Relaxed structures: Ni2MnIn

In Ni2MnIn, every Mn atom was replaced by Mg or Sc. Each began in the structure of Ni2MnIn, and the atoms and the lattice relaxed within its symmetry.

Ni2MnIn (Fm-3m), spin-polarized, relaxed in PBE (VASP):
{"group": "Fm-3m", "cell": {"a": 6.062}, "sites": [["In", "4a", 0, 0, 0], ["Mn", "4b", 0, 0, 0.5], ["Ni", "8c", 0.25, 0.25, 0.25]]}

Ni2MnIn (Fm-3m), spin-polarized, relaxed in LDA (GPAW):
{"group": "Fm-3m", "cell": {"a": 5.873}, "sites": [["In", "4a", 0, 0, 0], ["Mn", "4b", 0, 0, 0.5], ["Ni", "8c", 0.25, 0.25, 0.25]]}

Ni2MgIn (Fm-3m), relaxed in PBE (VASP):
{"group": "Fm-3m", "cell": {"a": 6.192}, "sites": [["In", "4a", 0, 0, 0], ["Mg", "4b", 0, 0, 0.5], ["Ni", "8c", 0.25, 0.25, 0.25]]}
